Relaxed structures: Nb2W2S5Te3

In Nb2W2S5Te3, one S atom in 10 (site 2 of 5) was replaced by P, Cl or Br. All runs used one cell of 24 atoms, in which the atoms and the lattice relaxed.

Nb2W2S5Te3 (Cm), relaxed in r2SCAN+D3(BJ):
{"group": "Cm", "cell": {"a": 26.727, "b": 3.366, "c": 5.796, "beta": 98.53}, "sites": [["Nb", "2a", 0.1299, 0.5, 0.9944], ["Nb", "2a", 0.1302, 0, 0.499], ["S", "2a", 0.0728, 0.5, 0.2907], ["S", "2a", 0.1866, 0, 0.873], ["S", "2a", 0.1883, 0.5, 0.3678], ["S", "2a", 0.3189, 0.5, 0.1356], ["S", "2a", 0.4268, 0, 0.7095], ["Te", "2a", 0.053, 0, 0.7742], ["Te", "2a", 0.3006, 0, 0.6227], ["Te", "2a", 0.4466, 0.5, 0.2218], ["W", "2a", 0.3731, 0.5, 0.5044], ["W", "2a", 0.3734, 0, 0.0071]]}

Nb2W2S5Te3 (Cm), relaxed in rVV10:
{"group": "Cm", "cell": {"a": 26.943, "b": 3.412, "c": 5.877, "beta": 98.29}, "sites": [["Nb", "2a", 0.3699, 0.5, 0.5024], ["Nb", "2a", 0.37, 0, 0.0036], ["S", "2a", 0.0728, 0.5, 0.2918], ["S", "2a", 0.1814, 0, 0.8637], ["S", "2a", 0.3112, 0, 0.6328], ["S", "2a", 0.3133, 0.5, 0.1285], ["S", "2a", 0.4276, 0, 0.7078], ["Te", "2a", 0.0524, 0, 0.7793], ["Te", "2a", 0.2002, 0.5, 0.3763], ["Te", "2a", 0.448, 0.5, 0.2247], ["W", "2a", 0.1265, 0.5, 0.9931], ["W", "2a", 0.1268, 0, 0.496]]}

P substituting for S (site 2 of 5) in Nb2W2S5Te3 (Cm), 1 in 10, relaxed in r2SCAN+D3(BJ):
24
Lattice="1.4446 -3.3992 -5.6399 1.4533 3.3983 -5.6371 12.1557 -1.6818 4.9584" pbc="T T T"
Te 3.833 0.018 -9.57
W 5.219 -0.014 -7.214
S 3.622 -1.686 -6.634
P 3.69 1.714 -6.624
S 9.953 0.042 -6.093
Te 6.845 -1.69 -5.776
Nb 11.203 -1.693 -4.83
W 4.471 -1.689 -4.404
W 4.475 1.712 -4.369
Te 2.385 0.008 -3.94
S 9.242 1.709 -3.261
S 9.342 -1.694 -3.217
S 5.625 -3.372 -3.103
S 5.63 -0.008 -3.104
Te 12.616 -1.694 -2.42
Nb 10.48 -3.473 -1.941
Nb 10.475 0.085 -1.943
W 3.771 0.039 -1.579
S 8.502 -0.027 -0.453
Te 5.359 -1.689 -0.155
S 11.449 -3.385 0.312
S 11.45 -0.003 0.313
Nb 9.739 -1.694 0.908
Te 11.266 -1.707 3.271

P substituting for S (site 2 of 5) in Nb2W2S5Te3 (Cm), 1 in 10, relaxed in rVV10:
24
Lattice="1.4833 -3.4478 -5.7091 1.4866 3.448 -5.7083 12.2965 -1.7176 4.9787" pbc="T T T"
Te 3.894 0.011 -9.688
W 5.311 -0.022 -7.292
S 3.69 -1.718 -6.705
P 3.762 1.73 -6.696
S 10.084 0.029 -6.228
Te 6.97 -1.72 -5.824
Nb 11.36 -1.721 -4.94
W 4.544 -1.72 -4.442
W 4.546 1.73 -4.407
Te 2.411 0.001 -3.986
S 9.379 1.728 -3.358
S 9.466 -1.723 -3.318
S 5.716 -3.426 -3.122
S 5.717 -0.013 -3.124
Te 12.806 -1.721 -2.492
Nb 10.612 -3.511 -2.015
Nb 10.607 0.066 -2.018
W 3.826 0.033 -1.586
S 8.6 -0.024 -0.52
Te 5.446 -1.719 -0.132
S 11.597 -3.439 0.264
S 11.596 -0.006 0.264
Nb 9.863 -1.723 0.845
Te 11.396 -1.73 3.258

Cl substituting for S (site 2 of 5) in Nb2W2S5Te3 (Cm), 1 in 10, relaxed in r2SCAN+D3(BJ):
24
Lattice="1.3865 -3.3718 -5.6224 1.3847 3.3718 -5.6229 12.1776 -1.6895 5.0878" pbc="T T T"
Te 3.733 0.003 -9.439
W 5.186 -0.034 -7.116
S 3.56 -1.688 -6.482
Cl 3.523 1.681 -6.497
S 9.823 0.024 -6.017
Te 6.829 -1.688 -5.696
Nb 11.098 -1.686 -4.756
W 4.477 -1.689 -4.263
W 4.458 1.684 -4.244
Te 2.349 -0.009 -3.82
S 9.215 -1.688 -3.163
S 9.119 1.686 -3.195
S 5.665 -3.389 -2.988
S 5.664 0.013 -2.988
Te 12.529 -1.685 -2.383
Nb 10.399 -3.448 -1.899
Nb 10.394 0.075 -1.901
W 3.799 0.029 -1.494
S 8.436 -0.027 -0.393
Te 5.398 -1.688 -0.084
S 11.409 -3.361 0.343
S 11.406 -0.012 0.342
Nb 9.69 -1.688 0.955
Te 11.229 -1.686 3.287

Cl substituting for S (site 2 of 5) in Nb2W2S5Te3 (Cm), 1 in 10, relaxed in rVV10:
24
Lattice="1.4165 -3.4214 -5.6967 1.415 3.4216 -5.6972 12.3062 -1.7138 5.1213" pbc="T T T"
Te 3.775 0.003 -9.57
W 5.259 -0.039 -7.212
S 3.606 -1.713 -6.568
Cl 3.566 1.707 -6.585
S 9.946 0.018 -6.135
Te 6.936 -1.713 -5.762
Nb 11.242 -1.711 -4.85
W 4.536 -1.714 -4.316
W 4.515 1.709 -4.295
Te 2.362 -0.009 -3.877
S 9.254 1.711 -3.271
S 9.327 -1.712 -3.246
S 5.74 -3.44 -3.022
S 5.739 0.014 -3.023
Te 12.706 -1.71 -2.439
Nb 10.524 -3.478 -1.95
Nb 10.518 0.056 -1.952
W 3.842 0.034 -1.515
S 8.529 -0.02 -0.437
Te 5.469 -1.713 -0.079
S 11.55 -3.413 0.316
S 11.548 -0.009 0.314
Nb 9.81 -1.712 0.911
Te 11.352 -1.711 3.294

Br substituting for S (site 2 of 5) in Nb2W2S5Te3 (Cm), 1 in 10, relaxed in r2SCAN+D3(BJ):
24
Lattice="1.3645 -3.3877 -5.6684 1.3655 3.3879 -5.6682 12.193 -1.6919 5.1767" pbc="T T T"
Te 3.711 0.008 -9.419
W 5.16 -0.05 -7.097
Br 3.351 1.694 -6.487
S 3.533 -1.694 -6.438
S 9.751 0.004 -6.084
Te 6.807 -1.696 -5.671
Nb 11.106 -1.651 -4.859
W 4.465 -1.694 -4.217
W 4.444 1.694 -4.173
Te 2.346 -0.007 -3.751
S 9.226 -1.705 -3.243
S 9.224 1.71 -3.243
S 5.654 -3.398 -2.938
S 5.654 0.009 -2.937
Te 12.51 -1.696 -2.439
Nb 10.366 0.003 -1.913
Nb 10.374 -3.387 -1.839
W 3.794 0.049 -1.428
S 8.433 0.002 -0.392
Te 5.366 -1.694 -0.018
S 11.484 -3.385 0.32
S 11.43 0.002 0.307
Nb 9.74 -1.731 0.811
Te 11.147 -1.688 3.229

Br substituting for S (site 2 of 5) in Nb2W2S5Te3 (Cm), 1 in 10, relaxed in rVV10:
24
Lattice="1.4079 -3.4387 -5.7394 1.4068 3.4389 -5.7398 12.3295 -1.7215 5.1836" pbc="T T T"
Te 3.783 0.005 -9.575
W 5.262 -0.059 -7.215
S 3.607 -1.722 -6.551
Br 3.418 1.716 -6.604
S 9.92 0.007 -6.19
Te 6.939 -1.722 -5.752
Nb 11.27 -1.713 -4.96
W 4.544 -1.722 -4.295
W 4.52 1.718 -4.246
Te 2.377 -0.01 -3.836
S 9.365 -1.722 -3.318
S 9.347 1.722 -3.324
S 5.748 -3.45 -2.995
S 5.747 0.007 -2.995
Te 12.688 -1.724 -2.496
Nb 10.508 -3.455 -1.928
Nb 10.509 0.017 -1.945
W 3.854 0.053 -1.475
S 8.523 -0.007 -0.448
Te 5.447 -1.722 -0.035
S 11.602 -3.436 0.292
S 11.593 -0.002 0.286
Nb 9.859 -1.725 0.801
Te 11.298 -1.713 3.253
